Computed properties of AgHSe (Aem2)

This crystal was built from AgHS (Aem2) by replacing S by Se.

How was it computed?
We optimised the atoms and lattice with plane-wave r2SCAN+D3(BJ) in our DFT code, keeping the symmetry. For comparison we relaxed it with the hybrid HSE06+D3(BJ) (our DFT code) and rVV10 (VASP).

Computing times, on virtual CPUs of a shared AMD EPYC server
Method | k-points | One run
r2SCAN+D3(BJ) (our DFT code) | 5×5×5 | 30 s on 1 CPU
r2SCAN+D3(BJ) (VASP) | 5×5×5 | not given
rVV10 (VASP) | 5×5×5 | not given
r2SCAN (GPAW) | 5×5×5 | not given
mBEEF (VASP) | 5×5×5 | not given
HISS (our DFT code) | 3×3×3 | 38 s on 1 CPU
HSE06+D3(BJ) (our DFT code) | 4×4×4 | 70 s on 1 CPU
RPA@r2SCAN (VASP) | n/a | not given
One run is the wall time to compute the 6-atom cell from scratch, at fixed geometry with those k-points, plus any analysis of its bands, orbitals and charges, which differs between methods. Semilocal runs correct the energies, forces and stresses of HSE06+D3(BJ) (our DFT code) for a coarse k-mesh, and a single run's time leaves them out. The RPA's time for a cell covers about twenty starts of its program, on the primitive cell and several k-meshes, which count as one run.

The cell's proportions changed by 76% as it relaxed. HSE06+D3(BJ) (our DFT code): In tests on layered crystals, this functional made a layer's own lattice about 1% too small, and put the layers about 3% too close. The HSE06+D3(BJ) k-mesh is coarse, which can put its gap about 0.05 eV off.

Where are the atoms?
data_AgHSe
_symmetry_space_group_name_H-M 'Aem2'
_symmetry_Int_Tables_number 39
_cell_length_a 6.771
_cell_length_b 5.952
_cell_length_c 5.961
_cell_angle_alpha 90
_cell_angle_beta 90
_cell_angle_gamma 90
loop_
_atom_site_label
_atom_site_fract_x
_atom_site_fract_y
_atom_site_fract_z
H1 0.3392 0.25 0.2092
Se1 0.7011 0.25 0.4668
Ag1 0 0 0.4791

What does the calculation predict?
Band gap (eV): r2SCAN+D3(BJ) gives 1.32, HSE06+D3(BJ) gives 1.82, rVV10 gives 1.04
Formation energy (eV/atom): r2SCAN+D3(BJ) gives −0.030, HSE06+D3(BJ) gives 0.001, rVV10 gives 0.009
Volume per atom (Å³): r2SCAN+D3(BJ) gives 20.02, HSE06+D3(BJ) gives 19.62, rVV10 gives 20.77
Bulk modulus (GPa): HSE06+D3(BJ) gives 18, rVV10 gives 18

In r2SCAN+D3(BJ) the gap is indirect; the valence edge is mainly Se p and Ag d. PBEsol+D3(BJ) in the program GPAW disagrees on the band gap, giving 0.32 eV. Local-orbital LDA in the program CP2K disagrees on the band gap, giving 0.54 eV. The cohesive energies that follow leave out zero-point motion and spin-orbit coupling. Auxiliary-field quantum Monte Carlo (AFQMC, in our DFT code with VASP) gives a cohesive energy of 2.65 ± 0.08 eV/atom at the r2SCAN+D3(BJ) geometry, while PBEsol gives 2.80, r2SCAN gives 2.64, Hartree-Fock gives 1.35 and the RPA on Hartree-Fock's orbitals gives 2.31.

What is known of its stability?
At 0 K, r2SCAN+D3(BJ) finds no imaginary vibration at the zone centre. The RPA's numerical error is about 5 meV per atom in a crystal with a clear gap and 15 in one without, or at times three times that, so it doesn't resolve smaller differences. In RPA@r2SCAN (VASP), at the r2SCAN+D3(BJ) geometry, this crystal's formation energy from the elements is −0.026 eV/atom.